Orthorhombic Er2FeBC from first principles

The starting structure is that of Gd2ReC2 (Pnma), with Gd replaced by Er, Re replaced by Fe, and the C on one of its sites replaced by B.

VASP relaxed the atoms and the lattice in PBE, with PBE PAW potentials (B, C, Fe_pv, Er_3), a 520 eV cutoff, Gaussian smearing of 0.1 eV and 4×5×3 k-points along the computed cell's own vectors. The spins are collinear and spin–orbit coupling is left out, so no moment has an orbital part. An atom's moment is the part within a sphere round it, so the atoms' moments needn't add up to the cell's.

Computing times, on virtual CPUs of a shared Intel Xeon server
Method | k-points | Work | Runs | Total CPU time
PBE (VASP) | 4×5×3 | 1 cell of 20 atoms, relaxed | 5 | 3.2 h
A total includes any relaxation, mostly from another method's geometry, and further runs for band edges, spin states, other properties or references, whose cells and meshes can differ.

The 4f electrons of Er are frozen in the core, as in Er³⁺, so no computed moment includes theirs. By Hund's rules the free ion has 9 μB, from spin and orbit together, and a crystal's field can lower that. The PBE formation energy is against the pure elements, each relaxed by the same method, and has no fitted corrections. In a test on known compounds, such values lay typically 0.05 eV per atom from measured enthalpies, and over 0.18 in one case of ten. It doesn't show whether the crystal is stable against other compounds.

The crystal is orthorhombic (Pnma). Its 20-atom cell in fractional coordinates:
a, b, c = 6.367, 5.023, 9.708 Å; α, β, γ = 90°, 90°, 90°
B 0.5476 0.25 0.26
B 0.9524 0.75 0.76
B 0.0476 0.25 0.24
B 0.4524 0.75 0.74
C 0.193 0.25 0.5365
C 0.307 0.75 0.0365
C 0.693 0.25 0.9635
C 0.807 0.75 0.4635
Fe 0.7798 0.25 0.1381
Fe 0.7202 0.75 0.6381
Fe 0.2798 0.25 0.3619
Fe 0.2202 0.75 0.8619
Er 0.98 0.25 0.79
Er 0.52 0.75 0.29
Er 0.48 0.25 0.71
Er 0.02 0.75 0.21
Er 0.3254 0.25 0.0489
Er 0.1746 0.75 0.5489
Er 0.8254 0.25 0.4511
Er 0.6746 0.75 0.9511

Spin moments in μB, without the 4f electrons of Er, in the same order of atoms:
PBE: 0.00 0.00 0.00 0.00 0.00 0.00 0.00 0.00 0.00 0.00 0.00 0.00 0.00 0.00 0.00 0.00 0.00 0.00 0.00 0.00

Net spin moment of the 20-atom cell, without the 4f electrons of Er: PBE gives 0.00 μB
Formation energy: PBE gives −0.274 eV/atom
Volume: PBE gives 15.52 Å³ per atom

In PBE the state given has no atom with a moment of 0.1 μB or more, and no gap or one of under 0.1 eV. Its spins started with sizes of 3 μB on Fe. The crystal was first relaxed from a start with parallel spins, and two other patterns of signs were then tried at that geometry. Both ended with much the same moments as the first. An order that wasn't tried may lie lower. The relaxation kept the symmetry of the atoms and their starting spins. Any distortions of under 0.02 Å were then averaged out.